Ta2Nb4Mn6Ni (R-3m)

The starting structure is that of Nb6Ni7 (R-3m), with the Ni on one of its sites replaced by Mn, and the Nb on one of its sites replaced by Ta.

VASP relaxed the atoms and the lattice in PBE, with PBE PAW potentials (Mn_pv, Ni_pv, Nb_pv, Ta_pv), a 520 eV cutoff, Gaussian smearing of 0.1 eV and 7×7×7 k-points along the computed cell's own vectors. The spins are collinear and spin–orbit coupling is left out, so no moment has an orbital part. An atom's moment is the part within a sphere round it, so the atoms' moments needn't add up to the cell's. In a test, a search of spin orders like the one below ended with antiparallel spins for three in four known antiferromagnets, and with parallel ones for seven in eight ferromagnets.

Computing times, on virtual CPUs of a shared Intel Xeon server
Method | k-points | Work | Runs | Total CPU time
PBE (VASP) | 7×7×7 | 1 cell of 13 atoms, relaxed | 7 | 37 h
A total includes any relaxation, mostly from another method's geometry, and further runs for band edges, spin states, other properties or references, whose cells and meshes can differ.

The PBE formation energy is against the pure elements, each relaxed by the same method, and has no fitted corrections. In a test on known compounds, such values lay typically 0.05 eV per atom from measured enthalpies, and over 0.18 in one case of ten. It doesn't show whether the crystal is stable against other compounds.

The crystal is trigonal (R-3m). Its 13-atom cell in extended XYZ format, in Å:
13
Lattice="-4.8318 0 0 2.4159 -4.1845 0 2.4159 1.3948 9.128" pbc="T T T"
Mn -1.186 0.685 7.105
Mn 0 -1.37 7.105
Mn 1.186 0.685 7.105
Mn 1.186 -3.475 2.023
Mn 0 -1.42 2.023
Mn -1.186 -3.475 2.023
Ni 0 0 0
Nb 0 0 4.531
Nb 0 -2.79 4.598
Nb -2.416 -1.395 0.456
Nb 2.416 -1.395 8.672
Ta -2.416 -1.395 3.212
Ta 2.416 -1.395 5.916

Spin moments in μB, in the same order of atoms:
PBE: 0.00 0.00 0.00 0.00 0.00 0.00 0.00 0.00 0.00 0.00 0.00 0.00 0.00

Property | Method and value
Net spin moment of the 13-atom cell | PBE gives 0.01 μB
Formation energy | PBE gives −0.124 eV/atom
Volume | PBE gives 14.20 Å³ per atom

In PBE the state given has no atom with a moment of 0.1 μB or more, and no gap or one of under 0.1 eV. Its spins started with sizes of 4 μB on Mn and 1.5 μB on Ni. The crystal was first relaxed from a start with parallel spins, and two other patterns of signs were then tried at that geometry. The first state is the one given. The nearest other had no atom with a moment of 0.1 μB or more, with a net moment of 0.00 μB for this cell, and lay within 1 meV per atom of Mn or Ni of it, above or below. So small a difference leaves the true order open. The relaxation kept the symmetry of the atoms and their starting spins. Any distortions of under 0.02 Å were then averaged out.